Relaxed structures: AlGaAs2

The Ga and Al atoms of AlGaAs2 were arranged in different patterns on the sites that they share. All patterns used one cell of 16 atoms with 8 of these sites, and the atoms and the lattice relaxed.

AlGaAs2 (Pm), relaxed in PBEsol (GPAW):
{"group": "Pm", "cell": {"a": 9.577, "b": 4.015, "c": 9.578, "beta": 92.87}, "sites": [["Al", "1a", 0.0827, 0, 0.4162], ["Al", "1a", 0.5833, 0, 0.9162], ["Al", "1a", 0.6666, 0, 0.3332], ["Al", "1b", 0.8328, 0.5, 0.666], ["As", "1a", 0.2699, 0, 0.6032], ["As", "1a", 0.3543, 0, 0.0207], ["As", "1a", 0.7701, 0, 0.1034], ["As", "1a", 0.8533, 0, 0.5204], ["As", "1b", 0.0202, 0.5, 0.8529], ["As", "1b", 0.1036, 0.5, 0.2713], ["As", "1b", 0.5212, 0.5, 0.3537], ["As", "1b", 0.6039, 0.5, 0.7711], ["Ga", "1a", 0.167, 0, 0.8339], ["Ga", "1b", 0.3331, 0.5, 0.167], ["Ga", "1b", 0.4167, 0.5, 0.5837], ["Ga", "1b", 0.9173, 0.5, 0.0831]]}
